Relaxed structures: SrNbO3

One point defect at a time was put into SrNbO3: O vacancy; Sr vacancy; Nb vacancy. The perfect cell has 40 atoms. Its lattice was held, and the atoms relaxed.

A neutral O vacancy in SrNbO3 (R-3c), 40-atom cell, relaxed in r2SCAN:
39
Lattice="-5.7104 3.2969 -4.6394 5.7104 3.2969 -4.6394 0 -6.5938 -4.6394" pbc="T T T"
Nb -2.85 -1.645 -11.597
Sr 0.013 -0.047 -10.445
O -1.298 2.271 -10.425
O -2.951 -0.066 -10.344
Nb -5.7 -3.29 -9.274
Nb -2.851 1.647 -9.283
O 1.301 0.912 -8.206
Sr -0.007 3.277 -8.165
O 4.169 -3.917 -8.118
O -5.48 -1.648 -8.119
Sr -2.797 -1.648 -8.119
O -0.017 -1.648 -8.119
Sr 2.809 -1.648 -8.119
O 4.169 0.62 -8.12
O 1.312 5.583 -8.093
O -1.547 0.789 -7.985
O 2.966 3.222 -8.014
Nb -2.851 -4.944 -6.955
Nb -5.7 -0.007 -6.964
Nb 0.001 0.039 -6.933
O -2.951 -3.231 -5.894
O 1.557 -0.742 -5.905
O -1.295 4.166 -5.919
O -1.298 -5.568 -5.813
Sr 0.013 -3.249 -5.793
O -4.156 -0.64 -5.807
Sr -2.854 1.648 -5.799
Sr 2.86 1.648 -5.799
O 5.515 1.648 -5.799
O -4.156 3.937 -5.792
O -1.295 -0.869 -5.679
O 1.557 4.039 -5.694
Nb 0.001 3.258 -4.666
Nb -2.85 -1.652 -4.641
O 2.966 0.075 -3.585
O -1.547 2.508 -3.614
O 1.312 -2.287 -3.506
Sr -0.007 0.02 -3.433
O 1.301 2.385 -3.393

A neutral O vacancy in SrNbO3 (R-3c), 40-atom cell, relaxed in PBEsol:
39
Lattice="-5.6828 3.2809 -4.6135 5.6828 3.2809 -4.6135 0 -6.5619 -4.6135" pbc="T T T"
Nb -2.836 -1.636 -11.532
Sr 0.017 -0.051 -10.4
O -1.286 2.243 -10.375
O -2.95 -0.075 -10.273
Nb -5.672 -3.276 -9.224
Nb -2.838 1.64 -9.231
O 1.292 0.908 -8.163
O 4.149 -3.878 -8.062
O -5.425 -1.64 -8.074
Sr -2.777 -1.64 -8.074
O -0.023 -1.64 -8.074
Sr 2.794 -1.64 -8.074
O 4.149 0.597 -8.085
Sr -0.011 3.252 -8.124
O 1.301 5.539 -8.055
O 2.965 3.196 -7.954
O -1.543 0.789 -7.934
Nb -2.838 -4.921 -6.917
Nb -5.672 -0.005 -6.923
Nb 0.001 0.034 -6.898
O -2.95 -3.206 -5.874
O 1.552 -0.739 -5.878
O -1.286 4.145 -5.89
O -1.286 -5.524 -5.772
O -4.135 -0.619 -5.764
Sr -2.834 1.64 -5.767
Sr 2.835 1.64 -5.767
O 5.461 1.64 -5.767
O -4.135 3.9 -5.77
Sr 0.017 -3.23 -5.747
O 1.552 4.02 -5.656
O -1.286 -0.864 -5.644
Nb -2.836 -1.644 -4.615
Nb 0.001 3.247 -4.636
O 2.965 0.085 -3.579
O -1.543 2.492 -3.6
O 1.301 -2.258 -3.478
Sr -0.011 0.029 -3.409
O 1.292 2.373 -3.371

A neutral Sr vacancy in SrNbO3 (R-3c), 40-atom cell, relaxed in r2SCAN:
{"group": "R32", "cell": {"a": 11.421, "c": 13.918}, "sites": [["Nb", "6c", 0, 0, 0.252], ["Nb", "18f", 0.0024, 0.5014, 0.2494], ["O", "9d", 0, 0.2383, 0], ["O", "9d", 0, 0.7402, 0], ["O", "9e", 0, 0.2657, 0.5], ["O", "9e", 0, 0.7523, 0.5], ["O", "18f", 0.0726, 0.9065, 0.1661], ["O", "18f", 0.0751, 0.1713, 0.6713], ["Sr", "3a", 0, 0, 0], ["Sr", "9d", 0, 0.4996, 0], ["Sr", "9e", 0, 0.5017, 0.5]]}

A neutral Sr vacancy in SrNbO3 (R-3c), 40-atom cell, relaxed in PBEsol:
{"group": "R32", "cell": {"a": 11.366, "c": 13.841}, "sites": [["Nb", "6c", 0, 0, 0.2517], ["Nb", "18f", 0.0022, 0.5013, 0.2495], ["O", "9d", 0, 0.2358, 0], ["O", "9d", 0, 0.7378, 0], ["O", "9e", 0, 0.2676, 0.5], ["O", "9e", 0, 0.7547, 0.5], ["O", "18f", 0.0702, 0.9042, 0.1661], ["O", "18f", 0.0727, 0.1713, 0.6713], ["Sr", "3a", 0, 0, 0], ["Sr", "9d", 0, 0.4995, 0], ["Sr", "9e", 0, 0.5021, 0.5]]}

A neutral Nb vacancy in SrNbO3 (R-3c), 40-atom cell, relaxed in r2SCAN:
{"group": "R-3", "cell": {"a": 11.421, "c": 13.918}, "sites": [["Nb", "3b", 0, 0, 0.5], ["Nb", "9d", 0, 0.5, 0.5], ["Nb", "9e", 0, 0.5, 0], ["O", "18f", 0.0102, 0.2736, 0.7361], ["O", "18f", 0.0133, 0.2346, 0.2396], ["O", "18f", 0.0549, 0.182, 0.9115], ["O", "18f", 0.0819, 0.913, 0.4185], ["Sr", "6c", 0, 0, 0.2127], ["Sr", "18f", 0.007, 0.4983, 0.7423]]}

A neutral Nb vacancy in SrNbO3 (R-3c), 40-atom cell, relaxed in PBEsol:
{"group": "R-3", "cell": {"a": 11.366, "c": 13.841}, "sites": [["Nb", "3b", 0, 0, 0.5], ["Nb", "9d", 0, 0.5, 0.5], ["Nb", "9e", 0, 0.5, 0], ["O", "18f", 0.0113, 0.2756, 0.7352], ["O", "18f", 0.0138, 0.2328, 0.2387], ["O", "18f", 0.0514, 0.1824, 0.912], ["O", "18f", 0.0816, 0.9122, 0.4189], ["Sr", "6c", 0, 0, 0.2084], ["Sr", "18f", 0.0038, 0.4964, 0.7422]]}
